Relaxed structures: PdNiGe

The amount of Co in PdNiGe was varied, by putting it in place of one Ni atom in cells of 24 and 12 atoms. In each cell the atoms and the lattice relaxed.

PdNiGe (P4/nmm), relaxed in MS2 (VASP):
{"group": "P4/nmm", "origin": 2, "cell": {"a": 3.576, "c": 6.217}, "sites": [["Ge", "2c", 0.25, 0.25, 0.7544], ["Ni", "2a", 0.25, 0.75, 0], ["Pd", "2c", 0.25, 0.25, 0.3601]]}

PdNiGe (P4/nmm), relaxed in optB88-vdW (CP2K):
{"group": "P4/nmm", "origin": 2, "cell": {"a": 3.666, "c": 6.308}, "sites": [["Ge", "2c", 0.25, 0.25, 0.7555], ["Ni", "2a", 0.25, 0.75, 0], ["Pd", "2c", 0.25, 0.25, 0.3596]]}

Co substituting for Ni in PdNiGe (P4/nmm), 12.5% Co, relaxed in PBEsol (VASP):
{"group": "I-4m2", "cell": {"a": 7.155, "c": 12.442}, "sites": [["Co", "2a", 0, 0, 0], ["Ge", "8i", 0, 0.2455, 0.1213], ["Ge", "8i", 0, 0.2479, 0.6232], ["Ni", "2b", 0, 0, 0.5], ["Ni", "4f", 0, 0.5, 0.0001], ["Ni", "8g", 0.2482, 0.2482, 0.5], ["Pd", "8i", 0, 0.2532, 0.3192], ["Pd", "8i", 0, 0.2537, 0.8198]]}

Co substituting for Ni in PdNiGe (P4/nmm), 12.5% Co, relaxed in optB88-vdW (CP2K):
{"group": "I-4m2", "cell": {"a": 7.319, "c": 12.644}, "sites": [["Co", "2a", 0, 0, 0], ["Ge", "8i", 0, 0.2453, 0.1209], ["Ge", "8i", 0, 0.248, 0.6223], ["Ni", "2b", 0, 0, 0.5], ["Ni", "4f", 0, 0.5, 0.0001], ["Ni", "8g", 0.2491, 0.2491, 0.5], ["Pd", "8i", 0, 0.2534, 0.3194], ["Pd", "8i", 0, 0.2539, 0.8197]]}

Co substituting for Ni in PdNiGe (P4/nmm), 25% Co, relaxed in PBEsol (VASP):
{"group": "I-42m", "cell": {"a": 5.053, "c": 12.463}, "sites": [["Co", "2a", 0, 0, 0], ["Ge", "8i", 0.243, 0.243, 0.1217], ["Ni", "2b", 0, 0, 0.5], ["Ni", "4c", 0, 0.5, 0], ["Pd", "8i", 0.2411, 0.2411, 0.319]]}

Co substituting for Ni in PdNiGe (P4/nmm), 25% Co, relaxed in PBE (Quantum ESPRESSO):
{"group": "I-42m", "cell": {"a": 5.131, "c": 12.622}, "sites": [["Co", "2a", 0, 0, 0], ["Ge", "8i", 0.2429, 0.2429, 0.1213], ["Ni", "2b", 0, 0, 0.5], ["Ni", "4c", 0, 0.5, 0], ["Pd", "8i", 0.2411, 0.2411, 0.3189]]}

Co substituting for Ni in PdNiGe (P4/nmm), 25% Co, relaxed in MS2 (VASP):
{"group": "I-42m", "cell": {"a": 5.045, "c": 12.48}, "sites": [["Co", "2a", 0, 0, 0], ["Ge", "8i", 0.2433, 0.2433, 0.1218], ["Ni", "2b", 0, 0, 0.5], ["Ni", "4c", 0, 0.5, 0], ["Pd", "8i", 0.2418, 0.2418, 0.319]]}

Co substituting for Ni in PdNiGe (P4/nmm), 25% Co, relaxed in optB88-vdW (CP2K):
{"group": "I-42m", "cell": {"a": 5.168, "c": 12.664}, "sites": [["Co", "2a", 0, 0, 0], ["Ge", "8i", 0.2431, 0.2431, 0.1209], ["Ni", "2b", 0, 0, 0.5], ["Ni", "4c", 0, 0.5, 0], ["Pd", "8i", 0.241, 0.241, 0.3188]]}
